Cd2HfSnO6 (C2/m)

Cd2HfSnO6 was modelled from Sr2HfSnO6 (C2/m; itself made from SrSnO3 by substitution) by replacing Sr by Cd.

Method
Our DFT code relaxed the cell in r2SCAN, with our DFT code's soft PAW datasets, plane waves to 500 eV, Gaussian smearing of 0.02 eV. A copy was also relaxed with LDA (our DFT code) and the machine-learned potential SevenNet-0+D3(BJ).

Computing times, on virtual CPUs of a shared Intel Xeon (Granite Rapids) server
Method | k-points | One run
r2SCAN (our DFT code) | 6×6×6 | 61 s on 1 CPU
r2SCAN (GPAW) | 6×6×6 | not given
LDA (our DFT code) | 6×6×6 | 36 s on 1 CPU
LAK (VASP) | 6×6×6 | not given
SevenNet-0+D3(BJ) | n/a | under 1 s on 1 CPU
One run is the wall time to compute the 10-atom cell from scratch, at fixed geometry with those k-points, plus any analysis of its bands, orbitals and charges, which differs between methods.

In r2SCAN, the valence edge lies off the points of symmetry and was only roughly located, which at times puts the hole mass 10% or more off.

Structure
The crystal is monoclinic, C2/m (No. 12), with a = 9.623 Å, b = 5.729 Å, c = 5.493 Å, β = 124.8°. Its sites are O 8j (0.069, 0.252, 0.317), 4i (0.749, 0, 0.119); Cd 4i (0.251, 0, 0.277); Sn 2b (0, 1/2, 0); Hf 2c (0, 0, 1/2). Hf has 6 O at 2.07 to 2.11 Å; Cd has 5 O at 2.17 to 2.37 Å; Sn has 6 O at 2.04 to 2.10 Å.

Properties
Property | Method and value
Band gap (eV) | r2SCAN gives 2.45, LDA gives 1.98
Formation energy (eV/atom) | r2SCAN gives −2.189, LDA gives −2.230, SevenNet-0+D3(BJ) gives −2.073
Volume per atom (Å³) | r2SCAN gives 12.43, LDA gives 12.02, SevenNet-0+D3(BJ) gives 12.62
Bulk modulus (GPa) | LDA gives 200
Harmonic-mean electron mass (m_e) | r2SCAN gives 0.281, LDA gives 0.265
Harmonic-mean hole mass (m_e) | r2SCAN gives 2.01, LDA gives 1.89

In r2SCAN the gap is nearly direct; the valence edge is mainly O p; the conduction edge is mainly Cd s and O s.

Stability
At 0 K, LDA finds no imaginary vibration at the zone centre, though SevenNet-0+D3(BJ) finds it unstable, with imaginary vibration at the zone centre (down to 47i cm⁻¹).